Relaxed structures: SrTa4O11

In SrTa4O11, one Ta atom in 8 (site 1 of 2) was replaced by Na, Ag or Bi. All runs used one cell of 32 atoms, in which the atoms and the lattice relaxed.

SrTa4O11 (P6322), relaxed in r2SCAN+D3(BJ) (our DFT code):
{"group": "P6_322", "cell": {"a": 6.248, "c": 12.336}, "sites": [["O", "4f", "1/3", "2/3", 0.0346], ["O", "6g", 0, 0.2455, 0], ["O", "12i", 0.0621, 0.4332, 0.6544], ["Sr", "2c", "1/3", "2/3", 0.25], ["Ta", "2d", "1/3", "2/3", 0.75], ["Ta", "6g", 0, 0.3572, 0.5]]}

Na substituting for Ta (site 1 of 2) in SrTa4O11 (P6322), 1 in 8, spin-polarized, relaxed in r2SCAN (our DFT code):
{"group": "P312", "cell": {"a": 6.369, "c": 12.824}, "sites": [["Na", "1d", "1/3", "2/3", 0.5], ["O", "2h", "1/3", "2/3", 0.2106], ["O", "2i", "2/3", "1/3", 0.2609], ["O", "6l", 0.0004, 0.2375, 0.7616], ["O", "6l", 0.0112, 0.4183, 0.3824], ["O", "6l", 0.4422, 0.0631, 0.0919], ["Sr", "1c", "1/3", "2/3", 0], ["Sr", "1f", "2/3", "1/3", 0.5], ["Ta", "1e", "2/3", "1/3", 0], ["Ta", "6l", 0.0076, 0.351, 0.24]]}

Na substituting for Ta (site 1 of 2) in SrTa4O11 (P6322), 1 in 8, spin-polarized, relaxed in PBEsol (our DFT code):
{"group": "P312", "cell": {"a": 6.353, "c": 12.806}, "sites": [["Na", "1d", "1/3", "2/3", 0.5], ["O", "2h", "1/3", "2/3", 0.2106], ["O", "2i", "2/3", "1/3", 0.2584], ["O", "6l", 0.0106, 0.4203, 0.3828], ["O", "6l", 0.2369, 0.0004, 0.7612], ["O", "6l", 0.4454, 0.0613, 0.092], ["Sr", "1c", "1/3", "2/3", 0], ["Sr", "1f", "2/3", "1/3", 0.5], ["Ta", "1e", "2/3", "1/3", 0], ["Ta", "6l", 0.0069, 0.3535, 0.2416]]}

Na substituting for Ta (site 1 of 2) in SrTa4O11 (P6322), 1 in 8, spin-polarized, relaxed in r2SCAN+D3(BJ) (our DFT code):
{"group": "P312", "cell": {"a": 6.344, "c": 12.795}, "sites": [["Na", "1d", "1/3", "2/3", 0.5], ["O", "2h", "1/3", "2/3", 0.2104], ["O", "2i", "2/3", "1/3", 0.2626], ["O", "6l", 0.0005, 0.2386, 0.7611], ["O", "6l", 0.0132, 0.4191, 0.3835], ["O", "6l", 0.441, 0.0628, 0.0919], ["Sr", "1c", "1/3", "2/3", 0], ["Sr", "1f", "2/3", "1/3", 0.5], ["Ta", "1e", "2/3", "1/3", 0], ["Ta", "6l", 0.0071, 0.352, 0.2404]]}

Ag substituting for Ta (site 1 of 2) in SrTa4O11 (P6322), 1 in 8, relaxed in r2SCAN (our DFT code):
{"group": "P312", "cell": {"a": 6.253, "c": 12.333}, "sites": [["Ag", "1d", "1/3", "2/3", 0.5], ["O", "2h", "1/3", "2/3", 0.2164], ["O", "2i", "2/3", "1/3", 0.288], ["O", "6l", 0.0608, 0.424, 0.4051], ["O", "6l", 0.2462, 0.0012, 0.752], ["O", "6l", 0.435, 0.0616, 0.096], ["Sr", "1c", "1/3", "2/3", 0], ["Sr", "1f", "2/3", "1/3", 0.5], ["Ta", "1e", "2/3", "1/3", 0], ["Ta", "6l", 0.0016, 0.3573, 0.2507]]}

Ag substituting for Ta (site 1 of 2) in SrTa4O11 (P6322), 1 in 8, relaxed in PBEsol (our DFT code):
{"group": "P312", "cell": {"a": 6.232, "c": 12.333}, "sites": [["Ag", "1d", "1/3", "2/3", 0.5], ["O", "2h", "1/3", "2/3", 0.2153], ["O", "2i", "2/3", "1/3", 0.2895], ["O", "6l", 0.0606, 0.4247, 0.4051], ["O", "6l", 0.248, 0.0014, 0.7519], ["O", "6l", 0.4351, 0.0609, 0.0959], ["Sr", "1c", "1/3", "2/3", 0], ["Sr", "1f", "2/3", "1/3", 0.5], ["Ta", "1e", "2/3", "1/3", 0], ["Ta", "6l", 0.0015, 0.3597, 0.2509]]}

Ag substituting for Ta (site 1 of 2) in SrTa4O11 (P6322), 1 in 8, relaxed in r2SCAN+D3(BJ) (our DFT code):
{"group": "P312", "cell": {"a": 6.237, "c": 12.307}, "sites": [["Ag", "1d", "1/3", "2/3", 0.5], ["O", "2h", "1/3", "2/3", 0.2161], ["O", "2i", "2/3", "1/3", 0.2886], ["O", "6l", 0.0611, 0.4229, 0.4055], ["O", "6l", 0.2471, 0.0013, 0.7518], ["O", "6l", 0.4338, 0.0613, 0.0958], ["Sr", "1c", "1/3", "2/3", 0], ["Sr", "1f", "2/3", "1/3", 0.5], ["Ta", "1e", "2/3", "1/3", 0], ["Ta", "6l", 0.0014, 0.3578, 0.2509]]}

Ag substituting for Ta (site 1 of 2) in SrTa4O11 (P6322), 1 in 8, relaxed in HSE06 (VASP):
{"group": "P312", "cell": {"a": 6.239, "c": 12.305}, "sites": [["Ag", "1d", "1/3", "2/3", 0.5], ["O", "2h", "1/3", "2/3", 0.2165], ["O", "2i", "2/3", "1/3", 0.2887], ["O", "6l", 0.0635, 0.4254, 0.4059], ["O", "6l", 0.247, 0.0013, 0.7514], ["O", "6l", 0.4349, 0.0619, 0.0963], ["Sr", "1c", "1/3", "2/3", 0], ["Sr", "1f", "2/3", "1/3", 0.5], ["Ta", "1e", "2/3", "1/3", 0], ["Ta", "6l", 0.0014, 0.3577, 0.251]]}

Bi substituting for Ta (site 1 of 2) in SrTa4O11 (P6322), 1 in 8, relaxed in r2SCAN (our DFT code):
{"group": "P312", "cell": {"a": 6.289, "c": 12.449}, "sites": [["Bi", "1d", "1/3", "2/3", 0.5], ["O", "2h", "1/3", "2/3", 0.2181], ["O", "2i", "2/3", "1/3", 0.28], ["O", "6l", 0.0003, 0.2432, 0.7541], ["O", "6l", 0.0475, 0.4188, 0.4018], ["O", "6l", 0.4361, 0.0617, 0.0948], ["Sr", "1c", "1/3", "2/3", 0], ["Sr", "1f", "2/3", "1/3", 0.5], ["Ta", "1e", "2/3", "1/3", 0], ["Ta", "6l", 0.3547, 0.0008, 0.2475]]}

Bi substituting for Ta (site 1 of 2) in SrTa4O11 (P6322), 1 in 8, relaxed in PBEsol (our DFT code):
{"group": "P312", "cell": {"a": 6.27, "c": 12.463}, "sites": [["Bi", "1d", "1/3", "2/3", 0.5], ["O", "2h", "1/3", "2/3", 0.2176], ["O", "2i", "2/3", "1/3", 0.2804], ["O", "6l", 0.0003, 0.2445, 0.7544], ["O", "6l", 0.0452, 0.4185, 0.4016], ["O", "6l", 0.4367, 0.0608, 0.0946], ["Sr", "1c", "1/3", "2/3", 0], ["Sr", "1f", "2/3", "1/3", 0.5], ["Ta", "1e", "2/3", "1/3", 0], ["Ta", "6l", 0.3567, 0.0007, 0.2473]]}

Bi substituting for Ta (site 1 of 2) in SrTa4O11 (P6322), 1 in 8, relaxed in r2SCAN+D3(BJ) (our DFT code):
{"group": "P312", "cell": {"a": 6.273, "c": 12.426}, "sites": [["Bi", "1d", "1/3", "2/3", 0.5], ["O", "2h", "1/3", "2/3", 0.2179], ["O", "2i", "2/3", "1/3", 0.2806], ["O", "6l", 0.0003, 0.244, 0.7541], ["O", "6l", 0.0475, 0.4176, 0.4021], ["O", "6l", 0.435, 0.0613, 0.0946], ["Sr", "1c", "1/3", "2/3", 0], ["Sr", "1f", "2/3", "1/3", 0.5], ["Ta", "1e", "2/3", "1/3", 0], ["Ta", "6l", 0.3553, 0.0008, 0.2476]]}

Bi substituting for Ta (site 1 of 2) in SrTa4O11 (P6322), 1 in 8, relaxed in HSE06 (VASP):
{"group": "P312", "cell": {"a": 6.278, "c": 12.426}, "sites": [["Bi", "1d", "1/3", "2/3", 0.5], ["O", "2h", "1/3", "2/3", 0.2182], ["O", "2i", "2/3", "1/3", 0.2803], ["O", "6l", 0.0003, 0.2435, 0.7538], ["O", "6l", 0.0491, 0.4201, 0.402], ["O", "6l", 0.4362, 0.0618, 0.095], ["Sr", "1c", "1/3", "2/3", 0], ["Sr", "1f", "2/3", "1/3", 0.5], ["Ta", "1e", "2/3", "1/3", 0], ["Ta", "6l", 0.3549, 0.0007, 0.2478]]}
